Computed properties of Hf2Cu2GaSiAs2 (P-4m2)

This crystal was built from Hf2Cu2GeSiAs2 (P-4m2) by replacing Ge by Ga.

How was it computed?
Our DFT code relaxed the cell in r2SCAN, with our DFT code's soft PAW datasets, plane waves to 500 eV, Gaussian smearing of 0.1 eV. A copy was also relaxed with the hybrid HSE06 (our DFT code), PBEsol (our DFT code) and the machine-learned potential PET-OMat-S.

Computing times, on virtual CPUs of a shared AMD EPYC server
Method | k-points | One run
r2SCAN (our DFT code) | 11×11×4 | 1.8 min on 1 CPU
PBEsol (our DFT code) | 11×11×4 | 50 s on 1 CPU
mBEEF (VASP) | 11×11×4 | not given
r2SCAN+SOC (our DFT code) | 11×11×4 | 1.9 min on 2 CPUs
HISS (our DFT code) | 9×9×3 | 66 s on 6 CPUs
HSE06 (our DFT code) | 9×9×3 | 67 s on 6 CPUs
PET-OMat-S | n/a | under 1 s on 1 CPU
One run is the wall time to compute the 8-atom cell from scratch, at fixed geometry with those k-points, plus any analysis of its bands, orbitals and charges, which differs between methods.

HSE06 tends to make a metal's bands too wide and its moments too large, so a GGA is often nearer to measurement. The density of states is a broadened average over interpolated bands, and can be 20% or more from the value at the Fermi level itself.

Where are the atoms?
The crystal is tetragonal (P-4m2). Its primitive cell in extended XYZ format, in Å:
8
Lattice="3.6554 0 0 0 3.6554 0 0 0 9.6081" pbc="T T T"
Si 0 0 4.804
Cu 0 0 0
Cu 1.828 1.828 0
Ga 1.828 1.828 4.804
As 0 1.828 7.877
As 1.828 0 1.731
Hf 0 1.828 2.62
Hf 1.828 0 6.988

What does the calculation predict?
Formation energy (eV/atom): r2SCAN gives −0.554, HSE06 gives −0.598, PBEsol gives −0.560, PET-OMat-S gives −0.470
Volume per atom (Å³): r2SCAN gives 16.05, HSE06 gives 16.16, PBEsol gives 15.64, PET-OMat-S gives 16.28
Bulk modulus (GPa): r2SCAN gives 131, PBEsol gives 137, PET-OMat-S gives 119
Density of states at E_F (states/eV per atom): r2SCAN gives 0.23, HSE06 gives 0.18, PBEsol gives 0.23
Shear modulus (GPa): r2SCAN gives 74, PBEsol gives 78, PET-OMat-S gives 60
Debye temperature from elasticity (K): r2SCAN gives 367, PBEsol gives 375, PET-OMat-S gives 331
Highest phonon at Γ (cm⁻¹): HSE06 gives 282, PBEsol gives 282, PET-OMat-S gives 257

It has no band gap in r2SCAN. It has none in HISS or HSE06 either.

What is known of its stability?
At 0 K, PBEsol finds no imaginary vibration at the zone centre.